Relaxed structures: ZnS

In strained ZnS, one Zn atom in 16 (site 2 of 2) was replaced by Al, Cu or Ga. All runs used one cell of 32 atoms, in which the atoms and the lattice normal to the strained plane relaxed.

ZnS (P63mc), under +1.6% of biaxial strain in the (0001) plane, relaxed in PBEsol (VASP):
{"group": "P6_3mc", "cell": {"a": 3.847, "c": 12.282}, "sites": [["S", "2a", 0, 0, 0.3117], ["S", "2b", "1/3", "2/3", 0.5612], ["Zn", "2a", 0, 0, 0.001], ["Zn", "2b", "1/3", "2/3", 0.751]]}

Al substituting for Zn (site 2 of 2) in ZnS (P63mc), under +1.6% of biaxial strain in the (0001) plane, 1 in 16, relaxed in PBEsol (VASP):
{"group": "P3m1", "cell": {"a": 7.694, "c": 12.307}, "sites": [["Al", "1a", 0, 0, 0.4976], ["S", "1a", 0, 0, 0.1879], ["S", "1a", 0, 0, 0.6841], ["S", "1b", "1/3", "2/3", 0.9398], ["S", "1c", "2/3", "1/3", 0.438], ["S", "3d", 0.0002, 0.5001, 0.1891], ["S", "3d", 0.001, 0.5005, 0.6889], ["S", "3d", 0.1645, 0.3291, 0.44], ["S", "3d", 0.3327, 0.1663, 0.9382], ["Zn", "1a", 0, 0, 0.9983], ["Zn", "1b", "1/3", "2/3", 0.751], ["Zn", "1c", "2/3", "1/3", 0.2476], ["Zn", "3d", 0.1662, 0.3324, 0.2463], ["Zn", "3d", 0.3369, 0.1685, 0.749], ["Zn", "3d", 0.5001, 0.0002, 0.999], ["Zn", "3d", 0.5026, 0.0052, 0.5013]]}

Cu substituting for Zn (site 2 of 2) in ZnS (P63mc), under +1.6% of biaxial strain in the (0001) plane, 1 in 16, spin-polarized, relaxed in PBEsol (VASP):
{"group": "P3m1", "cell": {"a": 7.694, "c": 12.244}, "sites": [["Cu", "1a", 0, 0, 0.4993], ["S", "1a", 0, 0, 0.1885], ["S", "1a", 0, 0, 0.6854], ["S", "1b", "1/3", "2/3", 0.9388], ["S", "1c", "2/3", "1/3", 0.4392], ["S", "3d", 0.0004, 0.5002, 0.1889], ["S", "3d", 0.1635, 0.3271, 0.4402], ["S", "3d", 0.3334, 0.1667, 0.9386], ["S", "3d", 0.5001, 0.0001, 0.688], ["Zn", "1a", 0, 0, 0.9989], ["Zn", "1b", "1/3", "2/3", 0.7483], ["Zn", "1c", "2/3", "1/3", 0.2492], ["Zn", "3d", 0.0026, 0.5013, 0.4977], ["Zn", "3d", 0.1665, 0.333, 0.2507], ["Zn", "3d", 0.3305, 0.1653, 0.7478], ["Zn", "3d", 0.5, 0.0001, 0.9989]]}

Ga substituting for Zn (site 2 of 2) in ZnS (P63mc), under +1.6% of biaxial strain in the (0001) plane, 1 in 16, spin-polarized, relaxed in PBEsol (VASP):
{"group": "P3m1", "cell": {"a": 7.694, "c": 12.349}, "sites": [["Ga", "1a", 0, 0, 0.4951], ["S", "1a", 0, 0, 0.1897], ["S", "1a", 0, 0, 0.6924], ["S", "1b", "1/3", "2/3", 0.9387], ["S", "1c", "2/3", "1/3", 0.4385], ["S", "3d", 0.1734, 0.3468, 0.436], ["S", "3d", 0.3332, 0.1666, 0.9395], ["S", "3d", 0.5001, 0.0002, 0.6888], ["S", "3d", 0.5006, 0.0011, 0.1871], ["Zn", "1a", 0, 0, 0.0004], ["Zn", "1b", "1/3", "2/3", 0.7498], ["Zn", "1c", "2/3", "1/3", 0.2487], ["Zn", "3d", 0.1682, 0.3364, 0.2469], ["Zn", "3d", 0.3349, 0.1675, 0.751], ["Zn", "3d", 0.5001, 0.0003, 0.9989], ["Zn", "3d", 0.5009, 0.0018, 0.5007]]}
